Relaxed structures: Co2Si

Hydrostatic pressure was applied to Co2Si. The atoms and the lattice relaxed at each pressure.

Co2Si (P63/mmc), at 4 GPa, relaxed in PBEsol (VASP):
{"group": "P6_3/mmc", "cell": {"a": 3.829, "c": 4.798}, "sites": [["Co", "2a", 0, 0, 0], ["Co", "2c", "1/3", "2/3", 0.25], ["Si", "2d", "1/3", "2/3", 0.75]]}

Co2Si (P63/mmc), at 8 GPa, relaxed in PBEsol (VASP):
{"group": "P6_3/mmc", "cell": {"a": 3.813, "c": 4.771}, "sites": [["Co", "2a", 0, 0, 0], ["Co", "2c", "1/3", "2/3", 0.25], ["Si", "2d", "1/3", "2/3", 0.75]]}
